Relaxed structures: Mn2SCl2

One point defect at a time was put into Mn2SCl2: S vacancy; S-on-Cl antisite; S-on-Mn antisite. The perfect cell has 30 atoms. Its lattice was held, and the atoms relaxed.

A neutral S vacancy in Mn2SCl2 (C2/m), 30-atom cell, spin-polarized, relaxed in r2SCAN+rVV10:
29
Lattice="3.6548 6.3053 0.0074 -1.8274 -3.1416 8.7819 7.3096 -6.3053 -0.0074" pbc="T T T"
S 7.325 0.01 0.007
S 1.826 3.151 0.004
S 5.476 3.159 0.006
Mn 1.721 -1 1.35
Mn 7.312 -4.256 1.371
Mn 9.195 -1.023 1.396
Mn 5.488 -1.067 1.543
Mn 3.66 2.1 1.497
Mn 7.3 2.13 1.516
Cl 5.538 -5.276 2.809
Cl 7.344 -2.12 2.827
Cl 1.772 1.021 2.806
Cl 3.651 4.237 2.838
Cl 3.615 -2.081 2.855
Cl 5.473 1.059 2.897
Cl 5.485 -7.379 5.943
Cl 3.664 -4.202 5.885
Cl 5.521 -1.06 5.927
Cl 7.366 -4.164 5.978
Cl 1.795 -1.019 5.955
Cl 3.599 2.133 5.973
Mn 3.649 -2.075 7.24
Mn 1.836 -5.272 7.266
Mn 5.477 -5.242 7.285
Mn -0.053 -2.117 7.379
Mn 7.412 -2.14 7.43
Mn 1.825 1.118 7.418
S 3.661 -6.302 8.776
S 1.811 -3.152 8.774

A neutral S vacancy in Mn2SCl2 (C2/m), 30-atom cell, spin-polarized, relaxed in rVV10:
29
Lattice="3.6726 6.3383 0.0082 -1.8363 -3.1568 8.7647 7.3452 -6.3383 -0.0082" pbc="T T T"
S 7.373 0.012 0.01
S 1.836 3.168 0.004
S 5.503 3.176 0.008
Mn 1.734 -1.01 1.336
Mn 7.345 -4.264 1.355
Mn 9.229 -1.03 1.396
Mn 3.68 2.125 1.502
Mn 7.329 2.149 1.531
Mn 5.514 -1.075 1.577
Cl 5.582 -5.31 2.808
Cl 1.759 1.015 2.792
Cl 3.666 4.27 2.847
Cl 3.639 -2.104 2.883
Cl 7.375 -2.129 2.856
Cl 5.489 1.068 2.92
Cl 3.693 -4.226 5.845
Cl 5.515 -7.427 5.918
Cl 5.541 -1.052 5.88
Cl 1.808 -1.027 5.908
Cl 7.422 -4.172 5.973
Cl 3.599 2.153 5.959
Mn 1.852 -5.306 7.235
Mn 3.668 -2.082 7.188
Mn 5.501 -5.283 7.264
Mn -0.043 -2.126 7.365
Mn 7.444 -2.146 7.424
Mn 1.836 1.11 7.413
S 3.679 -6.335 8.757
S 1.808 -3.168 8.754

A neutral S-on-Cl antisite in Mn2SCl2 (C2/m), 30-atom cell, spin-polarized, relaxed in r2SCAN+rVV10:
30
Lattice="3.6548 6.3053 0.0074 -1.8274 -3.1416 8.7819 7.3096 -6.3053 -0.0074" pbc="T T T"
S 7.295 -6.275 0.027
S 3.66 -0.008 0.027
S 5.51 3.17 0.005
Mn 7.342 -4.182 1.472
Mn 1.814 -1.014 1.521
Mn 5.474 -1.025 1.504
Mn 9.134 -1.05 1.461
Mn 3.618 2.141 1.5
Mn 7.311 2.114 1.501
Cl 5.487 -5.227 2.855
Cl 3.646 -2.089 2.892
Cl 7.29 -2.095 2.865
Cl 1.831 1.077 2.914
Cl 5.466 1.083 2.866
Cl 3.651 4.217 2.903
Cl 5.485 -7.373 5.898
Cl 3.616 -4.244 5.93
Cl 7.304 -4.2 5.897
Cl 1.828 -1.059 5.924
Cl 5.483 -1.036 5.921
S 3.809 2.002 5.986
Mn 0.006 -2.22 7.223
Mn 1.94 1.106 7.212
Mn 5.499 -5.272 7.282
Mn 1.741 -5.223 7.322
Mn 3.649 -2.114 7.274
Mn 7.304 -2.112 7.288
S 3.557 -6.241 8.708
S 5.469 -3.142 8.774
S 0.008 0.013 8.773

A neutral S-on-Cl antisite in Mn2SCl2 (C2/m), 30-atom cell, spin-polarized, relaxed in rVV10:
30
Lattice="3.6726 6.3383 0.0082 -1.8363 -3.1568 8.7647 7.3452 -6.3383 -0.0082" pbc="T T T"
S 7.355 -6.291 0.032
S 9.21 -3.104 0.002
S 3.667 0.038 0.053
Mn 7.378 -4.134 1.445
Mn 5.499 -1.029 1.484
Mn 9.185 -1.042 1.469
Mn 7.38 2.136 1.516
Mn 3.611 2.186 1.482
Mn 1.834 -0.936 1.572
Cl 5.536 -5.245 2.873
Cl 3.655 -2.087 2.903
Cl 7.319 -2.071 2.902
Cl 1.824 1.14 2.947
Cl 5.496 1.118 2.857
Cl 3.703 4.259 2.927
Cl 5.547 -7.423 5.893
Cl 3.608 -4.288 5.903
Cl 7.378 -4.25 5.887
Cl 1.789 -1.098 5.929
Cl 5.513 -1.108 5.864
S 3.729 1.939 5.894
Mn 0.003 -2.412 7.151
Mn 3.673 -2.15 7.24
Mn 7.343 -2.136 7.25
Mn 1.675 -5.261 7.283
Mn 5.528 -5.304 7.25
Mn 2.006 1.088 7.253
S 3.591 -6.282 8.701
S 3.699 0.036 8.738
S 5.497 -3.147 8.757

A neutral S-on-Mn antisite in Mn2SCl2 (C2/m), 30-atom cell, spin-polarized, relaxed in r2SCAN+rVV10:
30
Lattice="3.6548 6.3053 0.0074 -1.8274 -3.1416 8.7819 7.3096 -6.3053 -0.0074" pbc="T T T"
S 7.304 0.022 0.015
S 3.706 6.201 0.028
S 5.533 -3.255 0.189
S 8.541 -2.832 0.382
Mn 1.795 -1.007 1.61
Mn 5.509 -0.972 1.613
Mn 7.184 2.123 1.554
Mn 7.2 -4.276 1.72
Mn 9.207 -1.001 1.903
Cl 5.432 1.111 2.803
Cl 3.654 -2.08 2.902
Cl 1.702 1.082 2.879
Cl 3.715 4.222 2.949
Cl 5.401 -5.186 3.048
Cl 7.201 -2.009 3.132
Cl 2.066 -1.172 5.758
Cl 3.728 2.091 5.751
Cl 3.631 -4.309 5.865
Cl 5.647 -1.044 5.947
Cl 7.375 -4.24 5.968
Cl 5.668 -7.368 6.069
Mn 2.012 0.999 7.121
Mn 1.947 -5.346 7.235
Mn 5.447 -5.163 7.236
Mn 0.165 -2.321 7.271
Mn 3.732 -2.088 7.338
Mn 7.431 -2.141 7.455
S 1.92 -3.465 8.613
S 3.939 0.112 8.615
S 1.09 -0.659 8.763

A neutral S-on-Mn antisite in Mn2SCl2 (C2/m), 30-atom cell, spin-polarized, relaxed in rVV10:
30
Lattice="3.6726 6.3383 0.0082 -1.8363 -3.1568 8.7647 7.3452 -6.3383 -0.0082" pbc="T T T"
S 5.486 -3.241 0.143
S 3.641 6.241 0.099
S 8.545 -2.803 0.427
Mn 7.163 2.147 1.54
Mn 1.851 -0.943 1.573
Mn 5.637 -0.94 1.704
Mn 7.266 -4.375 1.811
Mn 9.398 -1.046 1.918
Cl 5.423 1.134 2.844
Cl 3.722 -2.09 2.851
Cl 1.83 1.062 2.917
Cl 3.85 4.189 2.945
Cl 5.382 -5.285 3.058
Cl 7.274 -2.043 3.171
Cl 2.172 -1.136 5.624
Cl 3.654 2.244 5.73
Cl 3.627 -4.396 5.844
Cl 5.692 -1.057 5.883
Cl 7.43 -4.221 5.971
Cl 5.803 -7.417 6.132
Mn 2.05 0.92 6.99
Mn 3.719 -2.057 7.242
Mn 2.03 -5.476 7.311
Mn 5.494 -5.114 7.255
Mn 0.074 -2.397 7.353
Mn 7.415 -2.098 7.512
S 1.823 -3.471 8.499
S 0.992 -0.692 8.6
S 3.908 0.113 8.551
S 5.374 -3.09 8.741
